Relaxed structures: Ti4Ru3Al

In Ti4Ru3Al, every Ti atom was replaced by Ni, Mo or W. Each began in the structure of Ti4Ru3Al, and the atoms and the lattice relaxed within its symmetry.

Ti4Ru3Al (Pmmm), relaxed in PBEsol (VASP):
{"group": "Pmmm", "cell": {"a": 3.087, "b": 4.33, "c": 8.638}, "sites": [["Al", "1h", 0.5, 0.5, 0.5], ["Ru", "1f", 0.5, 0.5, 0], ["Ru", "2s", 0.5, 0, 0.2532], ["Ti", "1a", 0, 0, 0], ["Ti", "1c", 0, 0, 0.5], ["Ti", "2r", 0, 0.5, 0.2404]]}

Ni4Ru3Al (Pmmm), relaxed in PBEsol (VASP):
{"group": "Pmmm", "cell": {"a": 3.623, "b": 3.624, "c": 7.241}, "sites": [["Al", "1h", 0.5, 0.5, 0.5], ["Ni", "1a", 0, 0, 0], ["Ni", "1c", 0, 0, 0.5], ["Ni", "2s", 0.5, 0, 0.2482], ["Ru", "1f", 0.5, 0.5, 0], ["Ru", "2r", 0, 0.5, 0.2469]]}

Mo4Ru3Al (Pmmm), unstable to distortion according to a learned potential, relaxed in PBEsol (VASP):
{"group": "Pmmm", "cell": {"a": 2.808, "b": 4.581, "c": 9.104}, "sites": [["Al", "1h", 0.5, 0.5, 0.5], ["Mo", "1a", 0, 0, 0], ["Mo", "1c", 0, 0, 0.5], ["Mo", "2r", 0, 0.5, 0.243], ["Ru", "1f", 0.5, 0.5, 0], ["Ru", "2s", 0.5, 0, 0.2588]]}

Mo4Ru3Al (Pmmm), held on the lattice of Ti4Ru3Al, relaxed in r2SCAN (VASP):
{"group": "Pmmm", "cell": {"a": 3.113, "b": 4.361, "c": 8.702}, "sites": [["Al", "1h", 0.5, 0.5, 0.5], ["Mo", "1a", 0, 0, 0], ["Mo", "1c", 0, 0, 0.5], ["Mo", "2r", 0, 0.5, 0.2582], ["Ru", "1f", 0.5, 0.5, 0], ["Ru", "2s", 0.5, 0, 0.2333]]}

Mo4Ru3Al (Pmmm), held on the lattice of Ti4Ru3Al, relaxed in PBEsol (VASP):
{"group": "Pmmm", "cell": {"a": 3.087, "b": 4.33, "c": 8.638}, "sites": [["Al", "1h", 0.5, 0.5, 0.5], ["Mo", "1a", 0, 0, 0], ["Mo", "1c", 0, 0, 0.5], ["Mo", "2r", 0, 0.5, 0.2565], ["Ru", "1f", 0.5, 0.5, 0], ["Ru", "2s", 0.5, 0, 0.235]]}
